Monoclinic Zr4PtPd3Si2Ge2 from first principles

Zr4PtPd3Si2Ge2 was built from Hf4PtPd3Si4 (Pm; itself made from HfPdSi by substitution) by replacing Hf by Zr, then replacing 50% of the Si by Ge in an ordered pattern.

How was it computed?
PBE: plane-wave DFT, gave the structure
PET-OMat-S: machine-learned potential, relaxed for itself

Computing times, on virtual CPUs of a shared Intel Xeon (Granite Rapids) server
Method | k-points | One run
PBE | 5×8×4 | 4.2 min on 1 CPU
r2SCAN+rVV10 | 5×8×4 | 4.2 min on 1 CPU
HSE06 | 3×4×2 | 6.4 min on 1 CPU
PET-OMat-S | n/a | under 1 s on 1 CPU
One run is the wall time to compute the 12-atom cell from scratch, at fixed geometry with those k-points, plus any analysis of its bands, orbitals and charges, which differs between methods.

Where are the atoms?
The crystal is monoclinic (Pm). Its primitive cell in extended XYZ format, in Å:
12
Lattice="0 -0.0178 -6.7039 -3.9478 0 0 0 7.6994 -0.0022" pbc="T T T"
Si 0 0.931 -4.974
Si -1.974 4.782 -5.081
Ge -1.974 6.737 -1.723
Ge 0 2.898 -1.636
Pd -1.974 4.32 -0.886
Pd 0 3.361 -5.682
Pd 0 0.47 -2.454
Zr 0 5.251 -3.19
Zr -1.974 2.439 -3.551
Zr 0 6.293 -6.498
Zr -1.974 1.391 -0.174
Pt -1.974 7.217 -4.387

What does the calculation predict?
Formation energy (eV/atom): PBE gives −1.001, PET-OMat-S gives −0.992
Volume per atom (Å³): PBE gives 16.98, PET-OMat-S gives 16.98
Bulk modulus (GPa): PET-OMat-S gives 155

It has no band gap in PBE.

What is known of its stability?
At 0 K, PET-OMat-S finds no imaginary vibration in a supercell of 48 atoms. Its PBE energy of mixing from Zr4PtPd3Si4 and Zr4PtPd3Ge4 in the Pm structure is −5 meV/atom.